Relaxed structures: Y2Rh3Au

In Y2Rh3Au, one Au atom in 4 was replaced by Ni or Cd. All runs used one cell of 24 atoms, in which the atoms and the lattice relaxed.

Y2Rh3Au (R-3m), relaxed in r2SCAN+rVV10:
{"group": "R-3m", "cell": {"a": 5.37, "c": 13.009}, "sites": [["Au", "3a", 0, 0, 0], ["Rh", "9d", 0, 0.5, 0.5], ["Y", "6c", 0, 0, 0.3762]]}

Y2Rh3Au (R-3m), relaxed in HISS:
{"group": "R-3m", "cell": {"a": 5.378, "c": 12.962}, "sites": [["Au", "3a", 0, 0, 0], ["Rh", "9d", 0, 0.5, 0.5], ["Y", "6c", 0, 0, 0.3756]]}

Ni substituting for Au in Y2Rh3Au (R-3m), 1 in 4, relaxed in r2SCAN:
{"group": "R-3m", "cell": {"a": 10.764, "c": 12.866}, "sites": [["Au", "9e", 0, 0.5, 0], ["Ni", "3a", 0, 0, 0], ["Rh", "18g", 0, 0.2497, 0.5], ["Rh", "18h", 0.0825, 0.165, 0.1589], ["Y", "6c", 0, 0, 0.3743], ["Y", "18h", 0.0033, 0.5017, 0.6245]]}

Ni substituting for Au in Y2Rh3Au (R-3m), 1 in 4, relaxed in PBEsol:
{"group": "R-3m", "cell": {"a": 10.673, "c": 12.794}, "sites": [["Au", "9e", 0, 0.5, 0], ["Ni", "3a", 0, 0, 0], ["Rh", "18g", 0, 0.2499, 0.5], ["Rh", "18h", 0.0825, 0.1649, 0.1595], ["Y", "6c", 0, 0, 0.3744], ["Y", "18h", 0.0032, 0.5016, 0.6243]]}

Ni substituting for Au in Y2Rh3Au (R-3m), 1 in 4, relaxed in r2SCAN+rVV10:
{"group": "R-3m", "cell": {"a": 10.722, "c": 12.821}, "sites": [["Au", "9e", 0, 0.5, 0], ["Ni", "3a", 0, 0, 0], ["Rh", "18g", 0, 0.2497, 0.5], ["Rh", "18h", 0.0825, 0.165, 0.1591], ["Y", "6c", 0, 0, 0.3742], ["Y", "18h", 0.0031, 0.5016, 0.6244]]}

Ni substituting for Au in Y2Rh3Au (R-3m), 1 in 4, relaxed in HISS:
{"group": "R-3m", "cell": {"a": 10.756, "c": 12.734}, "sites": [["Au", "9e", 0, 0.5, 0], ["Ni", "3a", 0, 0, 0], ["Rh", "18g", 0, 0.2494, 0.5], ["Rh", "18h", 0.0825, 0.1649, 0.1586], ["Y", "6c", 0, 0, 0.3733], ["Y", "18h", 0.0039, 0.502, 0.6257]]}

Ni substituting for Au in Y2Rh3Au (R-3m), 1 in 4, relaxed in HSE06:
{"group": "R-3m", "cell": {"a": 10.76, "c": 12.783}, "sites": [["Au", "9e", 0, 0.5, 0], ["Ni", "3a", 0, 0, 0], ["Rh", "18g", 0, 0.2494, 0.5], ["Rh", "18h", 0.0825, 0.1649, 0.1588], ["Y", "6c", 0, 0, 0.3737], ["Y", "18h", 0.0037, 0.5019, 0.6252]]}

Cd substituting for Au in Y2Rh3Au (R-3m), 1 in 4, relaxed in r2SCAN:
{"group": "R-3m", "cell": {"a": 10.85, "c": 12.984}, "sites": [["Au", "9e", 0, 0.5, 0], ["Cd", "3a", 0, 0, 0], ["Rh", "18g", 0, 0.2496, 0.5], ["Rh", "18h", 0.0842, 0.1684, 0.1659], ["Y", "6c", 0, 0, 0.376], ["Y", "18h", 0.0036, 0.5018, 0.3758]]}

Cd substituting for Au in Y2Rh3Au (R-3m), 1 in 4, relaxed in PBEsol:
{"group": "R-3m", "cell": {"a": 10.756, "c": 12.909}, "sites": [["Au", "9e", 0, 0.5, 0], ["Cd", "3a", 0, 0, 0], ["Rh", "18g", 0, 0.2498, 0.5], ["Rh", "18h", 0.084, 0.168, 0.1663], ["Y", "6c", 0, 0, 0.3762], ["Y", "18h", 0.0035, 0.5018, 0.3759]]}

Cd substituting for Au in Y2Rh3Au (R-3m), 1 in 4, relaxed in r2SCAN+rVV10:
{"group": "R-3m", "cell": {"a": 10.806, "c": 12.94}, "sites": [["Au", "9e", 0, 0.5, 0], ["Cd", "3a", 0, 0, 0], ["Rh", "18g", 0, 0.2496, 0.5], ["Rh", "18h", 0.0841, 0.1683, 0.166], ["Y", "6c", 0, 0, 0.376], ["Y", "18h", 0.0035, 0.5018, 0.3758]]}

Cd substituting for Au in Y2Rh3Au (R-3m), 1 in 4, relaxed in HISS:
{"group": "R-3m", "cell": {"a": 10.852, "c": 12.843}, "sites": [["Au", "9e", 0, 0.5, 0], ["Cd", "3a", 0, 0, 0], ["Rh", "18g", 0, 0.2498, 0.5], ["Rh", "18h", 0.0845, 0.1689, 0.1654], ["Y", "6c", 0, 0, 0.3743], ["Y", "18h", 0.0033, 0.5016, 0.3746]]}

Cd substituting for Au in Y2Rh3Au (R-3m), 1 in 4, relaxed in HSE06:
{"group": "R-3m", "cell": {"a": 10.851, "c": 12.902}, "sites": [["Au", "9e", 0, 0.5, 0], ["Cd", "3a", 0, 0, 0], ["Rh", "18g", 0, 0.2497, 0.5], ["Rh", "18h", 0.0843, 0.1687, 0.1657], ["Y", "6c", 0, 0, 0.3751], ["Y", "18h", 0.0035, 0.5017, 0.3752]]}
